Relaxed structures: Sr3SiO5

In Sr3SiO5, one O atom in 20 (4-fold site) was replaced by Ge or Br. All runs used one cell of 36 atoms, in which the atoms and the lattice relaxed.

Sr3SiO5 (P4/ncc), relaxed in r2SCAN+D3(BJ):
{"group": "P4/ncc", "origin": 2, "cell": {"a": 6.896, "c": 10.771}, "sites": [["O", "4c", 0.25, 0.25, 0.2232], ["O", "16g", 0.0935, 0.6462, 0.5922], ["Si", "4b", 0.25, 0.75, 0], ["Sr", "4c", 0.25, 0.25, 0.4931], ["Sr", "8f", 0.0639, 0.5639, 0.25]]}

Ge substituting for O (4-fold site) in Sr3SiO5 (P4/ncc), 1 in 20, relaxed in HSE06:
36
Lattice="7.122 -0.1041 0.1356 -0.104 7.109 0.1467 0.2105 0.2279 11.0437" pbc="T T T"
Si 3.486 3.416 0.141
Sr 3.494 7.039 0.418
O 2.815 2.228 1.038
O 1.115 6.441 1.042
O 6.079 0.483 1.117
O 3.947 4.564 1.206
O 6.963 3.413 2.367
Sr 1.065 1.339 2.492
Sr 4.835 2.051 2.845
Sr 5.638 5.492 2.761
Sr 2.022 4.955 2.856
O 3.6 6.895 3.086
O 0.503 6.206 4.461
O 4.541 4.378 4.718
O 6.227 1.113 4.803
Ge 2.271 2.421 4.933
Si 0.118 0.196 5.429
Sr 3.827 7 5.493
Sr 6.863 3.884 5.919
Si 3.719 3.821 6.03
O 1.411 1.004 6.137
O 3.119 5.106 6.851
O 6.396 6.452 6.966
O 4.719 3.126 7.119
O 0.287 3.742 8.142
Sr 2.355 2.336 8.362
Sr 5.869 1.547 8.511
Sr 1.514 5.921 8.469
Sr 4.994 5.139 8.678
O 3.776 0.238 8.829
O 0.774 1.251 9.909
O 2.654 4.257 10.075
O 4.957 3.057 10.326
O 6.601 5.953 10.376
Sr 0.2 3.69 10.847
Si 0.135 7.25 11.126

Ge substituting for O (4-fold site) in Sr3SiO5 (P4/ncc), 1 in 20, relaxed in PBEsol:
36
Lattice="7.0548 -0.0821 0.1294 -0.0822 7.0388 0.1459 0.2006 0.226 10.9838" pbc="T T T"
Si 3.469 3.399 0.135
Sr 3.487 6.986 0.401
O 2.763 2.229 1.046
O 6.021 0.534 1.124
O 1.128 6.336 1.05
O 3.969 4.539 1.206
O 6.922 3.404 2.374
Sr 1.066 1.297 2.489
Sr 4.793 2.08 2.833
Sr 5.627 5.478 2.751
Sr 2.048 4.883 2.853
O 3.568 6.862 3.062
O 0.528 6.133 4.425
O 4.479 4.34 4.64
O 6.158 1.146 4.755
Ge 2.221 2.383 4.907
Si 0.105 0.191 5.4
Sr 3.811 6.948 5.471
Sr 6.799 3.865 5.878
Si 3.673 3.776 5.976
O 1.389 0.982 6.166
O 3.083 5.068 6.815
O 6.306 6.385 6.914
O 4.695 3.084 7.064
O 0.279 3.716 8.103
Sr 2.351 2.338 8.305
Sr 1.499 5.898 8.417
Sr 5.833 1.52 8.455
Sr 4.946 5.082 8.618
O 3.732 0.247 8.762
O 0.802 1.251 9.855
O 2.637 4.265 10.002
O 4.918 2.999 10.252
O 6.514 5.928 10.298
Sr 0.212 3.658 10.803
Si 0.149 7.183 11.071

Ge substituting for O (4-fold site) in Sr3SiO5 (P4/ncc), 1 in 20, relaxed in r2SCAN:
36
Lattice="7.0912 -0.0836 0.1304 -0.0837 7.0799 0.1492 0.2023 0.2314 11.0376" pbc="T T T"
Si 3.485 3.412 0.138
Sr 3.505 7.014 0.396
O 2.76 2.242 1.018
O 1.115 6.368 1.042
O 6.071 0.547 1.118
O 3.993 4.524 1.222
O 6.957 3.431 2.399
Sr 1.088 1.291 2.509
Sr 4.823 2.094 2.835
Sr 5.652 5.517 2.768
Sr 2.049 4.902 2.861
O 3.577 6.902 3.057
O 0.549 6.187 4.468
O 4.503 4.381 4.692
O 6.189 1.123 4.775
Ge 2.25 2.413 4.938
Si 0.106 0.196 5.427
Sr 3.817 6.983 5.499
Sr 6.844 3.892 5.91
Si 3.698 3.806 6.014
O 1.372 1.014 6.178
O 3.094 5.079 6.853
O 6.353 6.43 6.943
O 4.716 3.112 7.09
O 0.277 3.746 8.164
Sr 2.37 2.361 8.36
Sr 5.869 1.531 8.49
Sr 1.506 5.944 8.468
Sr 4.977 5.112 8.665
O 3.752 0.255 8.784
O 0.808 1.235 9.902
O 2.668 4.31 10.072
O 4.925 3.017 10.309
O 6.526 5.981 10.374
Sr 0.213 3.678 10.865
Si 0.145 7.229 11.126

Ge substituting for O (4-fold site) in Sr3SiO5 (P4/ncc), 1 in 20, relaxed in r2SCAN+D3(BJ):
36
Lattice="7.0463 -0.073 0.127 -0.0732 7.0346 0.1481 0.1968 0.2294 10.9965" pbc="T T T"
Sr 3.495 6.967 0.379
O 2.719 2.239 1.003
O 1.109 6.299 1.038
O 6.039 0.58 1.115
O 4.001 4.486 1.226
O 6.927 3.424 2.408
Sr 1.093 1.264 2.506
Sr 4.794 2.105 2.822
Sr 5.636 5.507 2.762
Sr 2.055 4.854 2.857
O 3.551 6.874 3.035
O 0.568 6.145 4.456
O 6.147 1.13 4.747
O 4.468 4.36 4.658
Ge 2.226 2.394 4.921
Si 0.103 0.195 5.409
Sr 3.801 6.946 5.486
Sr 6.804 3.873 5.88
Si 3.672 3.779 5.981
O 1.355 1.012 6.178
O 3.066 5.045 6.827
O 6.303 6.393 6.908
O 4.694 3.084 7.05
O 0.272 3.728 8.141
Sr 2.368 2.362 8.329
Sr 1.493 5.925 8.434
Sr 5.845 1.514 8.45
Sr 4.946 5.075 8.624
O 3.725 0.259 8.729
O 0.823 1.221 9.864
O 2.662 4.319 10.035
O 4.889 2.981 10.261
O 6.455 5.967 10.333
Sr 0.217 3.656 10.839
Si 3.666 3.626 11.13
Si 0.148 7.185 11.086
